Computed properties of TiNb2B4 (Immm)

This crystal was built from TiTa2B4 (Immm) by replacing Ta by Nb.

How was it computed?
Our DFT code relaxed the cell in r2SCAN, with our DFT code's soft PAW datasets, plane waves to 500 eV, Gaussian smearing of 0.1 eV. A copy was also relaxed with PBEsol (our DFT code) and the machine-learned potential PET-OMAD-S.

Computing times, on virtual CPUs of a shared AMD EPYC server
Method | k-points | One run
r2SCAN (our DFT code) | 12×12×12 | 62 s on 1 CPU
PBEsol (our DFT code) | 12×12×12 | 45 s on 1 CPU
rMS-RPBEl (VASP) | 12×12×12 | not given
LAK (VASP) | 12×12×12 | not given
HSE06 (our DFT code) | 10×10×10 | 44 s on 6 CPUs
HSEsol (our DFT code) | 10×10×10 | 44 s on 6 CPUs
PET-OMAD-S | n/a | under 1 s on 1 CPU
One run is the wall time to compute the 7-atom cell from scratch, at fixed geometry with those k-points, plus any analysis of its bands, orbitals and charges, which differs between methods.

The resistivity is only the part that phonons cause in a perfect, ordered crystal, by the Boltzmann equation with harmonic phonons and no thermal expansion. In tests, half of 74 compounds measured 1.1 to 2 times r2SCAN's value, or 1.2 to 2.1 times PBEsol's, in part from their defects. A quarter measured more, carbides often several times as much, and a few about a third less than was computed. The mean over directions is the inverse of the mean conductivity, and is near a polycrystal's value.

What does the calculation predict?
Formation energy (eV/atom): r2SCAN gives −0.950, PBEsol gives −0.953, PET-OMAD-S gives −0.952
Volume per atom (Å³): r2SCAN gives 10.19, PBEsol gives 10.02, PET-OMAD-S gives 10.04
Resistivity from phonons at 300 K (mean over directions), in μΩ cm: r2SCAN gives 9.62, PBEsol gives 8.89
Bulk modulus (GPa): PBEsol gives 274, PET-OMAD-S gives 234

It has no band gap in r2SCAN, and the states at the Fermi level are mainly Nb d and Ti d. It has none in HSE06 or HSEsol either.

What is known of its stability?
At 0 K, r2SCAN finds no imaginary vibration in a supercell of 448 atoms.

Where are the atoms?
{"space_group": "Immm (No. 71)", "abc_angstrom": [3.109, 3.281, 13.986], "angles": [90, 90, 90], "sites": [["B", "4i", 0, 0, 0.4377], ["B", "4j", 0, 0.5, 0.1294], ["Ti", "2a", 0, 0, 0], ["Nb", "4j", 0.5, 0, 0.1844]]}